Relaxed structures: NiP

Films of NiP with (010) faces were cut to different thicknesses. Each has the bulk's composition, and bare surfaces. The in-plane lattice was held at the bulk's, and all atoms relaxed.

NiP (Pbca), relaxed in PBEsol (VASP):
{"group": "Pbca", "cell": {"a": 4.795, "b": 6.876, "c": 5.947}, "sites": [["Ni", "8c", 0.0144, 0.5997, 0.1939], ["P", "8c", 0.175, 0.617, 0.5592]]}

The (010) surface of NiP (Pbca), 3.4 Å film, relaxed in PBEsol (VASP):
8
Lattice="5.9467 0 0 0 4.7952 0 0 0 14.6088" pbc="T T F"
P 0 0.851 6.377
P 2.973 3.248 6.377
Ni 1.767 0 7.304
Ni 4.179 0 7.304
Ni 1.206 2.398 7.304
Ni 4.741 2.398 7.304
P 2.973 1.547 8.232
P 0 3.944 8.232

The (010) surface of NiP (Pbca), 6.9 Å film, relaxed in PBEsol (VASP):
16
Lattice="5.9467 0 0 0 4.7952 0 0 0 18.0467" pbc="T T F"
P 0.254 0.821 6.467
P 2.719 3.219 6.467
Ni 4.156 0.062 6.856
Ni 4.764 2.46 6.856
Ni 1.13 2.311 7.91
Ni 1.844 4.709 7.91
P 3.253 1.601 8.157
P 5.667 3.998 8.157
P 0.28 1.601 9.89
P 2.693 3.998 9.89
Ni 4.103 2.311 10.137
Ni 4.817 4.709 10.137
Ni 1.183 0.062 11.19
Ni 1.791 2.46 11.19
P 3.227 0.821 11.58
P 5.692 3.219 11.58

The (010) surface of NiP (Pbca), 10.3 Å film, relaxed in PBEsol (VASP):
24
Lattice="5.9467 0 0 0 4.7952 0 0 0 21.4847" pbc="T T F"
P 0.254 0.817 6.472
P 2.719 3.214 6.472
Ni 4.154 0.056 6.859
Ni 4.766 2.454 6.859
Ni 1.135 2.312 7.912
Ni 1.839 4.71 7.912
P 3.248 1.587 8.141
P 5.672 3.985 8.141
P 0.358 1.561 9.914
P 2.615 3.959 9.914
Ni 4.132 2.321 10.072
Ni 4.788 4.719 10.072
Ni 1.158 0.076 11.413
Ni 1.815 2.474 11.413
P 3.332 0.836 11.571
P 5.588 3.234 11.571
P 0.275 0.81 13.343
P 2.698 3.208 13.343
Ni 4.108 0.085 13.573
Ni 4.812 2.483 13.573
Ni 1.181 2.342 14.626
Ni 1.793 4.739 14.626
P 3.228 1.581 15.012
P 5.692 3.978 15.012
